Tetragonal Zr2FePtSb2 from first principles

The starting structure is a calculated one from the Open Quantum Materials Database.

Method
The geometry is from HSE06 (VASP, 450 eV cutoff) under symmetry constraints. Single-point runs followed with MS0 (VASP). Values from r2SCAN (VASP) and the machine-learned potential MACE-MPA-0 follow a separate relaxation.

Computing times, on virtual CPUs of a shared Intel Xeon server
Method | k-points | One run
HSE06 (VASP) | 3×3×3 | not given
r2SCAN (VASP) | 5×5×5 | not given
MS0 (VASP) | 5×5×5 | not given
MACE-MPA-0 | n/a | under 1 s on 1 CPU
PBEsol+DMFT (w2dynamics) | 6×6×6 | 7.7 min on 8 CPUs
One run is the wall time to compute the 12-atom cell from scratch, at fixed geometry with those k-points, plus any analysis of its bands, orbitals and charges, which differs between methods. Semilocal runs correct the energies, forces and stresses of HSE06 (VASP) for a coarse k-mesh, and a single run's time leaves them out. DMFT's k-points and times are for primitive cells, which can have fewer atoms, and one run covers its bands and all the iterations of its loop.

The properties listed below are for a state with no moment on Fe. Spin-orbit coupling is left out of the properties listed below, though the crystal holds Pt and Sb. MS0 is the first meta-GGA “made simple”. MS0 typically makes a semiconductor's gap 0.6 eV too narrow. The HSE06 k-mesh is coarse, which can put its gap about 0.05 eV off.

Structure
data_Zr2FePtSb2
_symmetry_space_group_name_H-M 'I-42d'
_symmetry_Int_Tables_number 122
_cell_length_a 6.216
_cell_length_b 6.216
_cell_length_c 12.311
_cell_angle_alpha 90
_cell_angle_beta 90
_cell_angle_gamma 90
loop_
_atom_site_label
_atom_site_fract_x
_atom_site_fract_y
_atom_site_fract_z
Fe1 0 0 0
Zr1 0.25 0.2644 0.375
Sb1 0.235 0.25 0.125
Pt1 0 0 0.5

Properties
Band gap (eV): HSE06 gives 1.56, r2SCAN gives 1.20, MS0 gives 1.20
Formation energy (eV/atom): HSE06 gives −0.769, r2SCAN gives −0.841, MACE-MPA-0 gives −0.758
Volume per atom (Å³): HSE06 gives 19.82, r2SCAN gives 20.20, MACE-MPA-0 gives 20.22
Bulk modulus (GPa): MACE-MPA-0 gives 151
Harmonic-mean hole mass (m_e): r2SCAN gives 1.16

In HSE06 the gap is indirect; the conduction edge is mainly Zr d, Pt d and Fe d. Dynamical mean-field theory (PBEsol+DMFT in w2dynamics; U = 6.6 eV and J = 0.82 eV on Fe d; a static U of 2 eV on Sb p) describes the paramagnet at 600 K. Such results depend on U and J, and a gap is typically 0.6 eV off. The paramagnet is an insulator, whose states are 60% Fe d just below the gap and 28% just above. It has a gap of about 0.9 eV and no large unscreened d moment.

Stability
At 0 K, MACE-MPA-0 finds no imaginary vibration at the zone centre.